Computed properties of Rb2CdZnSb2 (P-6m2)

The starting structure is a calculated one from the Open Quantum Materials Database.

Structure relaxed by r2SCAN in the program VASP. Relaxed separately: the hybrid HSE06 (VASP), PBEsol (VASP) and the machine-learned potential PET-MAD-S 1.6+D3(BJ).

Computing times, on virtual CPUs of a shared Intel Xeon server
Method | k-points | One run
r2SCAN (VASP) | 7×7×3 | not given
r2SCAN (GPAW) | 7×7×3 | 5.3 min on 4 CPUs
PBEsol (VASP) | 7×7×3 | not given
LAK (VASP) | 7×7×3 | not given
HSE06 (VASP) | 4×4×2 | not given
PBEsol0 (VASP) | 4×4×2 | not given
PET-MAD-S 1.6+D3(BJ) | n/a | under 1 s on 1 CPU
One run is the wall time to compute the 6-atom cell from scratch, at fixed geometry with those k-points, plus any analysis of its bands, orbitals and charges, which differs between methods. Semilocal runs correct the energies, forces and stresses of HSE06 (VASP) and PBEsol0 (VASP) for a coarse k-mesh, and a single run's time leaves them out.

Spin-orbit coupling is left out of the properties listed below, though the crystal holds Sb. The HSE06 k-mesh is coarse, which can put its gap about 0.1 eV off.

data_Rb2CdZnSb2
_symmetry_space_group_name_H-M 'P-6m2'
_symmetry_Int_Tables_number 187
_cell_length_a 4.718
_cell_length_b 4.718
_cell_length_c 11.137
_cell_angle_alpha 90
_cell_angle_beta 90
_cell_angle_gamma 120
loop_
_atom_site_label
_atom_site_fract_x
_atom_site_fract_y
_atom_site_fract_z
Zn1 0.6667 0.3333 0.5
Rb1 0 0 0.2518
Cd1 0.3333 0.6667 0
Sb1 0.3333 0.6667 0.5
Sb2 0.6667 0.3333 0

Property | r2SCAN | HSE06 | PBEsol | PET-MAD-S 1.6+D3(BJ)
Band gap (eV) | 0.15 | 0.50 | 0.00 | n/a
Formation energy (eV/atom) | −0.491 | −0.448 | −0.340 | −0.487
Volume per atom (Å³) | 35.78 | 36.28 | 34.80 | 34.32
Bulk modulus (GPa) | n/a | n/a | 25 | 27
Harmonic-mean electron mass (m_e) | n/a | 0.060 | n/a | n/a
Harmonic-mean hole mass (m_e) | n/a | 0.13 | n/a | n/a
Shear modulus (GPa) | n/a | n/a | 16 | 19
Debye temperature from elasticity (K) | n/a | n/a | 184 | 202

The r2SCAN gap is so narrow that the bands may be crossed or inverted. The hybrid PBEsol0 in the program VASP disagrees on the band gap, giving 1.30 eV.

At 0 K, PBEsol finds no imaginary vibration at the zone centre.